Relaxed structures: BaMo2F8

One point defect at a time was put into BaMo2F8: F vacancy (site 1 of 3); Cu interstitial. The perfect cell has 33 atoms. Its lattice was held, and the atoms relaxed.

A neutral F vacancy (site 1 of 3) in BaMo2F8 (Immm), 33-atom cell, spin-polarized, not the ground state, relaxed in HSE06:
{"group": "Imm2", "cell": {"a": 8.493, "b": 12.364, "c": 9.486}, "sites": [["Ba", "2b", 0, 0.5, 0.0062], ["Ba", "4d", 0, 0.1671, 0.9968], ["F", "2b", 0, 0.5, 0.3058], ["F", "4c", 0.1463, 0, 0.1585], ["F", "4c", 0.1469, 0, 0.8432], ["F", "4c", 0.1497, 0, 0.5018], ["F", "4d", 0, 0.1667, 0.3104], ["F", "4d", 0, 0.1699, 0.696], ["F", "8e", 0.1463, 0.3466, 0.8391], ["F", "8e", 0.1468, 0.3307, 0.158], ["F", "8e", 0.151, 0.337, 0.4983], ["Mo", "2a", 0, 0, 0.3245], ["Mo", "2a", 0, 0, 0.6781], ["Mo", "4d", 0, 0.3329, 0.3227], ["Mo", "4d", 0, 0.3456, 0.6742]]}

A neutral F vacancy (site 1 of 3) in BaMo2F8 (Immm), 33-atom cell, spin-polarized, not the ground state, relaxed in PBEsol:
{"group": "Imm2", "cell": {"a": 8.305, "b": 12.305, "c": 9.391}, "sites": [["Ba", "2a", 0, 0, 0.9941], ["Ba", "4d", 0, 0.3327, 0.0028], ["F", "2a", 0, 0, 0.6971], ["F", "4c", 0.1499, 0.5, 0.8438], ["F", "4c", 0.15, 0.5, 0.1542], ["F", "4c", 0.1527, 0.5, 0.4983], ["F", "4d", 0, 0.3302, 0.3], ["F", "4d", 0, 0.3334, 0.6961], ["F", "8e", 0.1496, 0.1547, 0.1579], ["F", "8e", 0.15, 0.1687, 0.8441], ["F", "8e", 0.154, 0.1638, 0.5012], ["Mo", "2b", 0, 0.5, 0.3205], ["Mo", "2b", 0, 0.5, 0.6768], ["Mo", "4d", 0, 0.1547, 0.3241], ["Mo", "4d", 0, 0.1671, 0.6782]]}

A neutral F vacancy (site 1 of 3) in BaMo2F8 (Immm), 33-atom cell, spin-polarized, not the ground state, relaxed in r2SCAN:
{"group": "Imm2", "cell": {"a": 8.23, "b": 12.367, "c": 9.474}, "sites": [["Ba", "2b", 0, 0.5, 0.0073], ["Ba", "4d", 0, 0.1677, 0.9965], ["F", "2b", 0, 0.5, 0.3066], ["F", "4c", 0.1526, 0, 0.1568], ["F", "4c", 0.1526, 0, 0.8439], ["F", "4c", 0.1551, 0, 0.5011], ["F", "4d", 0, 0.1666, 0.306], ["F", "4d", 0, 0.1701, 0.697], ["F", "8e", 0.1521, 0.3448, 0.8412], ["F", "8e", 0.1525, 0.3317, 0.1573], ["F", "8e", 0.1565, 0.3358, 0.4989], ["Mo", "2a", 0, 0, 0.323], ["Mo", "2a", 0, 0, 0.6785], ["Mo", "4d", 0, 0.3328, 0.3224], ["Mo", "4d", 0, 0.3455, 0.6756]]}

A neutral Cu interstitial in BaMo2F8 (Immm), 33-atom cell, spin-polarized, not the ground state, relaxed in HSE06:
34
Lattice="7.7362 0 3.5041 -1.3174 -4.743 -7.3835 6.4188 4.743 -3.8794" pbc="T T T"
F 2.988 -1.575 -9.906
F 5.238 -1.476 -8.833
F 3.126 -2.895 -7.536
Ba 3.39 -0.028 -7.415
F 6.09 0.022 -6.382
F 11.136 1.433 -6.375
Mo 1.363 -3.035 -6.29
F 5.978 -3.181 -6.213
Mo 7.207 -1.654 -5.835
Mo 7.268 1.654 -5.739
F -0.556 -3.063 -5.271
F 8.446 -0.036 -5.348
F 3.723 -1.192 -5.064
Cu 3.731 -3.046 -4.935
F 11.337 2.82 -3.989
F 6.426 -1.586 -3.92
Ba 6.328 4.49 -3.937
F 6.413 1.716 -3.787
F 1.664 -2.849 -3.655
Ba 1.765 -0.058 -3.747
F 8.963 4.39 -2.819
F 9.038 -1.035 -2.696
F 9.226 1.516 -2.733
F -0.304 -1.519 -2.362
F 4.37 -0.098 -2.37
Mo 10.355 3.023 -2.133
Mo 5.71 -1.635 -1.996
Mo 5.458 1.661 -1.942
F 11.503 1.521 -1.518
F 11.596 4.547 -1.462
F 6.717 0.067 -1.381
F 1.987 -1.535 -1.332
F 9.337 2.844 -0.33
F 9.62 1.478 2.093

A neutral Cu interstitial in BaMo2F8 (Immm), 33-atom cell, spin-polarized, not the ground state, relaxed in PBEsol:
34
Lattice="7.5655 0 3.4267 -1.2444 -4.6954 -7.3176 6.3211 4.6954 -3.8908" pbc="T T T"
F 5.226 -1.433 -8.79
F 3.122 -2.822 -7.49
Ba 3.372 -0.025 -7.395
F 10.536 -1.523 -6.424
F 5.995 0.02 -6.377
F 10.924 1.415 -6.434
Mo 1.385 -3.002 -6.254
F 5.875 -3.172 -6.192
Mo 7.114 -1.649 -5.836
Mo 7.168 1.649 -5.736
F 8.354 -0.033 -5.359
F -0.504 -3.071 -5.225
F 3.713 -1.176 -5.033
F 3.758 1.476 -4.991
Cu 3.636 -3.011 -4.925
F 11.146 2.748 -4.029
F 6.325 -1.564 -3.933
Ba 6.256 4.461 -3.947
F 6.343 1.728 -3.78
Ba 1.744 -0.06 -3.729
F 1.641 -2.82 -3.646
F 8.796 4.34 -2.864
F 9.045 1.48 -2.786
F 8.863 -1.015 -2.744
F -0.299 -1.476 -2.356
F 4.271 -0.087 -2.372
Mo 10.178 2.976 -2.179
Mo 5.608 -1.623 -2.018
Mo 5.366 1.663 -1.962
F 11.393 4.512 -1.5
F 6.62 0.071 -1.395
F 2 -1.5 -1.344
F 9.144 2.756 -0.398
F 9.457 1.432 2.012

A neutral Cu interstitial in BaMo2F8 (Immm), 33-atom cell, spin-polarized, not the ground state, relaxed in r2SCAN:
34
Lattice="7.4968 0 3.3956 -1.1972 -4.7372 -7.3303 6.2996 4.7372 -3.9347" pbc="T T T"
F 5.266 -1.467 -8.829
F 3.142 -2.845 -7.531
Ba 3.387 -0.017 -7.445
F 10.5 -1.543 -6.52
F 10.837 1.436 -6.524
F 5.986 0.021 -6.439
F 5.863 -3.198 -6.29
Mo 1.402 -3.021 -6.252
Mo 7.096 -1.667 -5.895
Mo 7.166 1.654 -5.786
F 8.346 -0.047 -5.395
F -0.507 -3.101 -5.187
F 3.739 -1.172 -5.064
F 3.79 1.503 -5.037
Cu 3.686 -3.011 -4.936
F 11.061 2.803 -4.114
F 6.306 -1.653 -3.978
Ba 6.236 4.495 -3.987
Ba 1.741 -0.047 -3.752
F 6.318 1.715 -3.831
F 1.682 -2.851 -3.654
F 8.738 4.39 -2.896
F 8.798 -1.022 -2.796
F 8.975 1.499 -2.824
F -0.291 -1.509 -2.368
F 4.235 -0.076 -2.432
Mo 10.122 3.008 -2.241
Mo 5.554 -1.639 -2.06
Mo 5.345 1.672 -1.994
F 11.317 4.581 -1.592
F 6.585 0.054 -1.425
F 2.019 -1.529 -1.333
F 9.112 2.817 -0.436
F 9.393 1.449 1.97
